Relaxed structures: In2GaN3

A uniaxial stress strained In2GaN3 along [010]. Positive strain is tensile. Indices refer to the conventional cell of the ordered crystal (Pm). On the cubic axes of the simpler crystal in which Ga and In aren't told apart, [010] is of the type <110>. The atoms and the rest of the lattice relaxed, so that the only stress is the imposed one.

In2GaN3 (Pm), -2.4% uniaxial strain along [010], relaxed in PBEsol (VASP):
{"group": "Pm", "cell": {"a": 5.985, "b": 3.317, "c": 8.399, "beta": 91.27}, "sites": [["Ga", "1a", 0.3359, 0, 0.3353], ["Ga", "1a", 0.6629, 0, 0.6667], ["In", "1a", 0.9963, 0, 0.0021], ["In", "1b", 0.1696, 0.5, 0.6584], ["In", "1b", 0.4977, 0.5, 0.0007], ["In", "1b", 0.8274, 0.5, 0.3428], ["N", "1a", 0.0213, 0, 0.2599], ["N", "1a", 0.3583, 0, 0.5686], ["N", "1a", 0.6658, 0, 0.8998], ["N", "1b", 0.1679, 0.5, 0.9103], ["N", "1b", 0.4824, 0.5, 0.2577], ["N", "1b", 0.8145, 0.5, 0.598]]}

In2GaN3 (Pm), -1.2% uniaxial strain along [010], relaxed in PBEsol (VASP):
{"group": "Pm", "cell": {"a": 5.956, "b": 3.358, "c": 8.382, "beta": 90.82}, "sites": [["Ga", "1a", 0.3362, 0, 0.335], ["Ga", "1a", 0.6632, 0, 0.6666], ["In", "1a", 0.9973, 0, 0.0016], ["In", "1b", 0.1703, 0.5, 0.658], ["In", "1b", 0.4987, 0.5, 0.0003], ["In", "1b", 0.828, 0.5, 0.3425], ["N", "1a", 0.0207, 0, 0.2601], ["N", "1a", 0.3578, 0, 0.5688], ["N", "1a", 0.6653, 0, 0.9001], ["N", "1b", 0.1672, 0.5, 0.9107], ["N", "1b", 0.4818, 0.5, 0.258], ["N", "1b", 0.8137, 0.5, 0.5983]]}

In2GaN3 (Pm), +1.2% uniaxial strain along [010], relaxed in PBEsol (VASP):
{"group": "Pm", "cell": {"a": 5.896, "b": 3.439, "c": 8.347, "beta": 90.11}, "sites": [["Ga", "1a", 0.3366, 0, 0.6655], ["Ga", "1a", 0.6636, 0, 0.3336], ["In", "1a", 0.9993, 0, 0.9993], ["In", "1b", 0.1716, 0.5, 0.3428], ["In", "1b", 0.5006, 0.5, 0.0005], ["In", "1b", 0.8294, 0.5, 0.6581], ["N", "1a", 0.0194, 0, 0.7395], ["N", "1a", 0.3568, 0, 0.4307], ["N", "1a", 0.664, 0, 0.0991], ["N", "1b", 0.1658, 0.5, 0.0885], ["N", "1b", 0.4807, 0.5, 0.7414], ["N", "1b", 0.8122, 0.5, 0.4009]]}

In2GaN3 (Pm), +2.4% uniaxial strain along [010], relaxed in PBEsol (VASP):
{"group": "Pm", "cell": {"a": 5.865, "b": 3.48, "c": 8.33, "beta": 90.6}, "sites": [["Ga", "1a", 0.3369, 0, 0.6657], ["Ga", "1a", 0.6639, 0, 0.3336], ["In", "1a", 0.0003, 0, 0.9998], ["In", "1b", 0.1724, 0.5, 0.3432], ["In", "1b", 0.5015, 0.5, 0.0009], ["In", "1b", 0.8301, 0.5, 0.6584], ["N", "1a", 0.0188, 0, 0.7393], ["N", "1a", 0.3563, 0, 0.4305], ["N", "1a", 0.6633, 0, 0.0987], ["N", "1b", 0.165, 0.5, 0.0881], ["N", "1b", 0.4802, 0.5, 0.7411], ["N", "1b", 0.8114, 0.5, 0.4006]]}

In2GaN3 (Pm), +2.4% uniaxial strain along [010], other dimensions held, relaxed in PBEsol (VASP):
{"group": "Pm", "cell": {"a": 5.926, "b": 3.48, "c": 8.365, "beta": 90.36}, "sites": [["Ga", "1a", 0.3363, 0, 0.3345], ["Ga", "1a", 0.6639, 0, 0.6663], ["In", "1a", 0.0009, 0, 0.9999], ["In", "1b", 0.1723, 0.5, 0.6571], ["In", "1b", 0.5018, 0.5, 0.999], ["In", "1b", 0.8299, 0.5, 0.3414], ["N", "1a", 0.0183, 0, 0.2606], ["N", "1a", 0.3557, 0, 0.5698], ["N", "1a", 0.6636, 0, 0.9014], ["N", "1b", 0.1655, 0.5, 0.912], ["N", "1b", 0.48, 0.5, 0.2588], ["N", "1b", 0.8119, 0.5, 0.5991]]}
